Crystal record: Ti3WO8 (P1)

This crystal was built from HfO2 (P21/c) by replacing 25% of the Hf by W in an ordered pattern, then replacing Hf by Ti.

How was it computed?
The geometry is from PBE (420 eV cutoff).

Computing times, on virtual CPUs of a shared Intel Xeon (Granite Rapids) server
Method | k-points | One run
PBE | 6×6×6 | 2.8 min on 6 CPUs
HSE03 | 3×3×3 | 14 min on 1 CPU
One run is the wall time to compute the 12-atom cell from scratch, at fixed geometry with those k-points, plus any analysis of its bands, orbitals and charges, which differs between methods.

PBE often misses the gap of magnetic compounds like this one. The spins were started parallel, and another order may lie lower.

Where are the atoms?
The crystal is triclinic (P1). Its primitive cell in fractional coordinates:
a, b, c = 4.905, 4.927, 5.117 Å; α, β, γ = 89.98°, 101.31°, 90.38°
O 0.4349 0.7442 0.9742
O 0.557 0.2444 0.5246
O 0.5559 0.2616 0.0203
O 0.4436 0.7505 0.4775
O 0.0672 0.3281 0.3531
O 0.9322 0.8263 0.1499
O 0.9416 0.673 0.651
O 0.0663 0.175 0.8518
W 0.2822 0.4481 0.7061
Ti 0.7247 0.9448 0.794
Ti 0.7195 0.5561 0.2896
Ti 0.275 0.0479 0.2079

Ti has 7 O at 1.91 to 2.20 Å; W has 7 O at 1.94 to 2.14 Å.

What does the calculation predict?
Method | Formation energy (eV/atom) | Spin moment per atom (μB) | Volume per atom (Å³)
PBE | −2.658 | 0.15 | 10.10

It has no band gap in PBE. The machine-learned potential CHGNet 0.3.0 has no result, as it relaxes the crystal to another structure.